Monoclinic IrRh2Te3S6 from first principles

This crystal was modelled from RhTeS2 (R-3m) by replacing 33.3% of the Rh by Ir in an ordered pattern.

How was it computed?
We optimised the atoms and lattice with plane-wave PBEsol in our DFT code, keeping the symmetry. For comparison we relaxed it with the hybrid HSE06 (our DFT code).

Computing times, on virtual CPUs of a shared Intel Xeon server
Method | k-points | One run
PBEsol (our DFT code) | 8×8×6 | 4.2 min on 1 CPU
SCAN+rVV10 (VASP) | 8×8×6 | not given
r2SCAN (our DFT code) | 8×8×6 | 2.4 min on 2 CPUs
HSE06 (our DFT code) | 8×8×6 | 1.9 min on 16 CPUs
HISS (our DFT code) | 8×8×6 | 1.8 min on 16 CPUs
PBEsol+DMFT (w2dynamics) | 6×6×4 | not given
One run is the wall time to compute the 12-atom cell from scratch, at fixed geometry with those k-points, plus any analysis of its bands, orbitals and charges, which differs between methods. DMFT's k-points and times are for primitive cells, which can have fewer atoms, and one run covers its bands and all the iterations of its loop.

A machine-learned potential finds that this structure, once disturbed, distorts and gains at least 5 meV per atom. The formation energy's elemental references include the S8 molecule. HSE06 tends to make a metal's bands too wide and its moments too large, so a GGA is often nearer to measurement. The density of states is a broadened average over interpolated bands, and can be 20% or more from the value at the Fermi level itself. The k-mesh alone changes the proportions of a cell here by 1.0%, so axial ratios and single lattice constants are uncertain by about that much.

Where are the atoms?
The crystal is monoclinic (C2/m). Its primitive cell in POSCAR format:
IrRh2Te3S6
1.0
5.3481 -3.0878 0.1595
5.3229 3.0441 0.0798
-1.6144 0.9321 7.5512
S Ir Rh Te
6 1 2 3
Direct
0.0406 0.666 0.152
0.3736 0 0.1519
0.7066 0.334 0.152
0.6264 0 0.8481
0.9594 0.334 0.848
0.2934 0.666 0.848
0 0 0
0.3333 0.3333 0
0.6667 0.6667 0
0.5 0 0.5
0.8297 0.3406 0.5
0.1703 0.6594 0.5

What is known of its stability?
At 0 K, PBEsol finds no imaginary vibration at the zone centre, though the machine-learned potential PET-OMAD-S finds it unstable, with imaginary vibration in a supercell of 48 atoms (down to 26i cm⁻¹).

What does the calculation predict?
Property | Method and value
Formation energy (eV/atom) | PBEsol gives −0.321, HSE06 gives −0.358
Volume per atom (Å³) | PBEsol gives 20.72, HSE06 gives 20.95
Bulk modulus (GPa) | PBEsol gives 80
Density of states within 0.4 eV of E_F (states/eV per atom) | PBEsol gives 0.32, HSE06 gives 0.23

It has no band gap in PBEsol, and the states at the Fermi level are mainly Te p. It has none in HSE06 or HISS either. Dynamical mean-field theory (PBEsol+DMFT in w2dynamics; U = 4.5 eV and J = 0.67 eV on Rh d; a static U of 3 eV on S p and 2 eV on Te p) describes the paramagnet at 600 K. Such results depend on U and J, and some true Mott insulators stay metals. The paramagnet is a Fermi liquid. It has a mass enhancement of 1.0 and no large unscreened d moment.